Computed properties of RbNaO8I2 (R3m)

This crystal was derived from RbNaO8Cl2 (R3m; itself made from RbO4Cl by substitution) by replacing Cl by I.

We optimised the atoms and lattice with plane-wave PBE+D3(BJ) in Quantum ESPRESSO, keeping the symmetry. We then ran the hybrid PBE0@PBE (GPAW) on the result.

Computing times, on virtual CPUs of a shared server
Method | k-points | One run
PBE+D3(BJ) (Quantum ESPRESSO) | 6×6×6 | 2.1 min on 6 CPUs
r2SCAN+rVV10 (VASP) | 6×6×6 | not given
PBE0@PBE (GPAW) | 3×3×3 | not given
One run is the wall time to compute the 12-atom cell from scratch, at fixed geometry with those k-points, plus any analysis of its bands, orbitals and charges, which differs between methods.

An atom moved by 1.3 Å as the cell relaxed, so its bonds may not be those that it was built with. The cell's proportions changed by 32% as it relaxed. A machine-learned potential finds that this structure, once disturbed, distorts and gains at least 72 meV per atom. Spin-orbit coupling is left out of the properties listed below, though the crystal holds I. The formation energy's elemental references include the I2 molecule.

The crystal is trigonal (R3m). Its primitive cell in fractional coordinates:
a, b, c = 6.961, 6.961, 9.277 Å; α, β, γ = 112.04°, 90°, 60°
O 0.1711 0.6579 0.4868
O 0.4069 0.609 0.2021
O 0.4069 0.1861 0.2021
O 0.9841 0.609 0.2021
O 0.6615 0.677 0.0155
O 0.8982 0.6216 0.7234
O 0.8982 0.2036 0.7234
O 0.4802 0.6216 0.7234
Na 0.0807 0.8387 0.758
I 0.2427 0.5145 0.2718
I 0.7325 0.535 0.8026
Rb 0.537 0.9259 0.3889

At 0 K, the machine-learned potential MACE-MPA-0+D3(BJ) finds it unstable, with imaginary vibration at the zone centre (down to 85i cm⁻¹).

Method | Band gap (eV) | Formation energy (eV/atom) | Volume per atom (Å³) | Harmonic-mean electron mass (m_e)
PBE+D3(BJ) | 2.43 | −0.638 | 29.24 | 0.878
PBE0@PBE | 5.21 | n/a | n/a | n/a

In PBE+D3(BJ) the gap is direct; the valence edge is mainly O p. Local-orbital PBE+D3(BJ) in the program SIESTA disagrees on the formation energy, giving −0.374 eV/atom. The machine-learned potential MACE-MPA-0+D3(BJ) disagrees on the formation energy, giving −0.830 eV/atom.